Relaxed structures: NaInO2

A uniaxial stress strained NaInO2 along [1-100]. Positive strain is tensile. The atoms and the rest of the lattice relaxed, so that the only stress is the imposed one.

NaInO2 (R-3m), relaxed in HSE06 (VASP):
{"group": "R-3m", "cell": {"a": 3.242, "c": 16.411}, "sites": [["In", "3b", 0, 0, 0.5], ["Na", "3a", 0, 0, 0], ["O", "6c", 0, 0, 0.2373]]}

NaInO2 (R-3m), relaxed in PBEsol+D3(BJ) (GPAW):
{"group": "R-3m", "cell": {"a": 3.216, "c": 16.127}, "sites": [["In", "3b", 0, 0, 0.5], ["Na", "3a", 0, 0, 0], ["O", "6c", 0, 0, 0.2391]]}

NaInO2 (R-3m), relaxed in MS-B86bl (VASP):
{"group": "R-3m", "cell": {"a": 3.277, "c": 16.642}, "sites": [["In", "3b", 0, 0, 0.5], ["Na", "3a", 0, 0, 0], ["O", "6c", 0, 0, 0.2376]]}

NaInO2 (R-3m), relaxed in PBEsol+D3 (SIESTA):
{"group": "R-3m", "cell": {"a": 3.239, "c": 16.302}, "sites": [["In", "3b", 0, 0, 0.5], ["Na", "3a", 0, 0, 0], ["O", "6c", 0, 0, 0.2394]]}

NaInO2 (R-3m), -0.8% uniaxial strain along [1-100], relaxed in HSE06 (VASP):
{"group": "C2/m", "cell": {"a": 5.572, "b": 3.25, "c": 5.783, "beta": 108.69}, "sites": [["In", "2d", 0, 0.5, 0.5], ["Na", "2a", 0, 0, 0], ["O", "4i", 0.2371, 0, 0.7122]]}

NaInO2 (R-3m), -0.8% uniaxial strain along [1-100], relaxed in PBEsol (ABINIT):
{"group": "C2/m", "cell": {"a": 5.575, "b": 3.253, "c": 5.776, "beta": 108.75}, "sites": [["In", "2d", 0, 0.5, 0.5], ["Na", "2a", 0, 0, 0], ["O", "4i", 0.238, 0, 0.7149]]}

NaInO2 (R-3m), -0.8% uniaxial strain along [1-100], relaxed in r2SCAN (VASP):
{"group": "C2/m", "cell": {"a": 5.578, "b": 3.254, "c": 5.746, "beta": 108.85}, "sites": [["In", "2d", 0, 0.5, 0.5], ["Na", "2a", 0, 0, 0], ["O", "4i", 0.2384, 0, 0.7158]]}

NaInO2 (R-3m), -0.8% uniaxial strain along [1-100], relaxed in MS-B86bl (VASP):
{"group": "C2/m", "cell": {"a": 5.631, "b": 3.285, "c": 5.863, "beta": 108.62}, "sites": [["In", "2d", 0, 0.5, 0.5], ["Na", "2a", 0, 0, 0], ["O", "4i", 0.2374, 0, 0.713]]}

NaInO2 (R-3m), -0.8% uniaxial strain along [1-100], relaxed in PBEsol+D3 (SIESTA):
{"group": "C2/m", "cell": {"a": 5.565, "b": 3.246, "c": 5.753, "beta": 108.85}, "sites": [["In", "2d", 0, 0.5, 0.5], ["Na", "2a", 0, 0, 0], ["O", "4i", 0.2392, 0, 0.7186]]}

NaInO2 (R-3m), -1.6% uniaxial strain along [1-100], relaxed in HSE06 (VASP):
{"group": "C2/m", "cell": {"a": 5.527, "b": 3.258, "c": 5.787, "beta": 108.51}, "sites": [["In", "2d", 0, 0.5, 0.5], ["Na", "2a", 0, 0, 0], ["O", "4i", 0.2369, 0, 0.7125]]}

NaInO2 (R-3m), -1.6% uniaxial strain along [1-100], relaxed in PBEsol (ABINIT):
{"group": "C2/m", "cell": {"a": 5.53, "b": 3.261, "c": 5.781, "beta": 108.58}, "sites": [["In", "2d", 0, 0.5, 0.5], ["Na", "2a", 0, 0, 0], ["O", "4i", 0.2379, 0, 0.7152]]}

NaInO2 (R-3m), -1.6% uniaxial strain along [1-100], relaxed in r2SCAN (VASP):
{"group": "C2/m", "cell": {"a": 5.533, "b": 3.262, "c": 5.75, "beta": 108.67}, "sites": [["In", "2d", 0, 0.5, 0.5], ["Na", "2a", 0, 0, 0], ["O", "4i", 0.2382, 0, 0.7161]]}

NaInO2 (R-3m), -1.6% uniaxial strain along [1-100], relaxed in MS-B86bl (VASP):
{"group": "C2/m", "cell": {"a": 5.585, "b": 3.293, "c": 5.867, "beta": 108.51}, "sites": [["In", "2d", 0, 0.5, 0.5], ["Na", "2a", 0, 0, 0], ["O", "4i", 0.2374, 0, 0.7134]]}

NaInO2 (R-3m), -1.6% uniaxial strain along [1-100], relaxed in PBEsol+D3 (SIESTA):
{"group": "C2/m", "cell": {"a": 5.52, "b": 3.253, "c": 5.76, "beta": 108.73}, "sites": [["In", "2d", 0, 0.5, 0.5], ["Na", "2a", 0, 0, 0], ["O", "4i", 0.239, 0, 0.7189]]}

NaInO2 (R-3m), -2.4% uniaxial strain along [1-100], relaxed in HSE06 (VASP):
{"group": "C2/m", "cell": {"a": 5.482, "b": 3.267, "c": 5.791, "beta": 108.35}, "sites": [["In", "2d", 0, 0.5, 0.5], ["Na", "2a", 0, 0, 0], ["O", "4i", 0.2367, 0, 0.7128]]}

NaInO2 (R-3m), -2.4% uniaxial strain along [1-100], relaxed in PBEsol (ABINIT):
{"group": "C2/m", "cell": {"a": 5.485, "b": 3.269, "c": 5.786, "beta": 108.44}, "sites": [["In", "2d", 0, 0.5, 0.5], ["Na", "2a", 0, 0, 0], ["O", "4i", 0.2377, 0, 0.7155]]}

NaInO2 (R-3m), -2.4% uniaxial strain along [1-100], relaxed in r2SCAN (VASP):
{"group": "C2/m", "cell": {"a": 5.488, "b": 3.27, "c": 5.756, "beta": 108.53}, "sites": [["In", "2d", 0, 0.5, 0.5], ["Na", "2a", 0, 0, 0], ["O", "4i", 0.238, 0, 0.7164]]}

NaInO2 (R-3m), -2.4% uniaxial strain along [1-100], relaxed in PBEsol+D3(BJ) (GPAW):
{"group": "C2/m", "cell": {"a": 5.438, "b": 3.24, "c": 5.709, "beta": 108.68}, "sites": [["In", "2d", 0, 0.5, 0.5], ["Na", "2a", 0, 0, 0], ["O", "4i", 0.2388, 0, 0.7181]]}

NaInO2 (R-3m), -2.4% uniaxial strain along [1-100], relaxed in MS-B86bl (VASP):
{"group": "C2/m", "cell": {"a": 5.54, "b": 3.301, "c": 5.87, "beta": 108.38}, "sites": [["In", "2d", 0, 0.5, 0.5], ["Na", "2a", 0, 0, 0], ["O", "4i", 0.2373, 0, 0.7138]]}

NaInO2 (R-3m), -2.4% uniaxial strain along [1-100], relaxed in PBEsol+D3 (SIESTA):
{"group": "C2/m", "cell": {"a": 5.475, "b": 3.261, "c": 5.769, "beta": 108.65}, "sites": [["In", "2d", 0, 0.5, 0.5], ["Na", "2a", 0, 0, 0], ["O", "4i", 0.2389, 0, 0.7192]]}

NaInO2 (R-3m), -2.4% uniaxial strain along [1-100], other dimensions held, relaxed in HSE06 (VASP):
{"group": "C2/m", "cell": {"a": 5.482, "b": 3.243, "c": 5.763, "beta": 108.49}, "sites": [["In", "2d", 0, 0.5, 0.5], ["Na", "2a", 0, 0, 0], ["O", "4i", 0.2374, 0, 0.7142]]}

NaInO2 (R-3m), -2.4% uniaxial strain along [1-100], other dimensions held, relaxed in PBEsol (ABINIT):
{"group": "C2/m", "cell": {"a": 5.485, "b": 3.245, "c": 5.759, "beta": 108.51}, "sites": [["In", "2d", 0, 0.5, 0.5], ["Na", "2a", 0, 0, 0], ["O", "4i", 0.2383, 0, 0.7169]]}

NaInO2 (R-3m), -2.4% uniaxial strain along [1-100], other dimensions held, relaxed in r2SCAN (VASP):
{"group": "C2/m", "cell": {"a": 5.488, "b": 3.247, "c": 5.728, "beta": 108.62}, "sites": [["In", "2d", 0, 0.5, 0.5], ["Na", "2a", 0, 0, 0], ["O", "4i", 0.2386, 0, 0.7177]]}

NaInO2 (R-3m), -2.4% uniaxial strain along [1-100], other dimensions held, relaxed in MS-B86bl (VASP):
{"group": "C2/m", "cell": {"a": 5.54, "b": 3.277, "c": 5.846, "beta": 108.41}, "sites": [["In", "2d", 0, 0.5, 0.5], ["Na", "2a", 0, 0, 0], ["O", "4i", 0.2377, 0, 0.715]]}

NaInO2 (R-3m), -2.4% uniaxial strain along [1-100], other dimensions held, relaxed in PBEsol+D3 (SIESTA):
{"group": "C2/m", "cell": {"a": 5.475, "b": 3.239, "c": 5.732, "beta": 108.56}, "sites": [["In", "2d", 0, 0.5, 0.5], ["Na", "2a", 0, 0, 0], ["O", "4i", 0.2391, 0, 0.7205]]}
